Relaxed structures: Zn2Mn3O8

One point defect at a time was put into Zn2Mn3O8: O vacancy (next to 3 Mn); O vacancy (next to 3 Mn and 1 Zn). The perfect cell has 26 atoms. Its lattice was held, and the atoms relaxed.

A neutral O vacancy (next to 3 Mn) in Zn2Mn3O8 (P63mc), 26-atom cell, spin-polarized, relaxed in PBE (Quantum ESPRESSO):
{"group": "P3m1", "cell": {"a": 5.797, "c": 9.395}, "sites": [["Mn", "3d", 0.1635, 0.327, 0.2446], ["Mn", "3d", 0.3262, 0.1631, 0.7441], ["O", "1a", 0, 0, 0.3492], ["O", "1b", "1/3", "2/3", 0.1381], ["O", "1c", "2/3", "1/3", 0.6341], ["O", "3d", 0.0372, 0.5186, 0.3622], ["O", "3d", 0.1573, 0.3146, 0.6485], ["O", "3d", 0.3136, 0.1568, 0.1424], ["O", "3d", 0.5185, 0.0371, 0.8635], ["Zn", "1b", "1/3", "2/3", 0.5331], ["Zn", "1b", "1/3", "2/3", 0.9187], ["Zn", "1c", "2/3", "1/3", 0.0304], ["Zn", "1c", "2/3", "1/3", 0.4181]]}

A neutral O vacancy (next to 3 Mn and 1 Zn) in Zn2Mn3O8 (P63mc), 26-atom cell, spin-polarized, relaxed in PBE (Quantum ESPRESSO):
25
Lattice="5.7967 0 0 -2.8984 5.0201 0 0 0 9.3951" pbc="T T T"
Zn 2.888 1.681 0.251
O -0.016 3.352 1.311
O 1.387 0.815 1.4
O 4.389 0.812 1.391
O 2.885 3.416 1.391
Mn -0.013 1.652 2.327
Mn -1.487 4.204 2.327
Mn 1.46 4.204 2.326
O 5.782 0.006 3.301
O -1.283 2.62 3.447
O 1.254 2.621 3.442
O -0.013 4.817 3.442
Zn 2.883 1.679 3.472
Zn -0.018 3.35 5.108
O 0.005 1.57 6.075
O 1.518 4.237 6.068
O -1.548 4.261 6.075
Mn 4.371 0.8 7.049
Mn 2.867 3.406 7.049
Mn 1.338 0.786 7.103
O 2.872 0.189 8.095
O 1.588 2.414 8.095
O 4.154 2.412 8.082
O 0.079 0.06 8.175
Zn -0.036 3.34 8.631
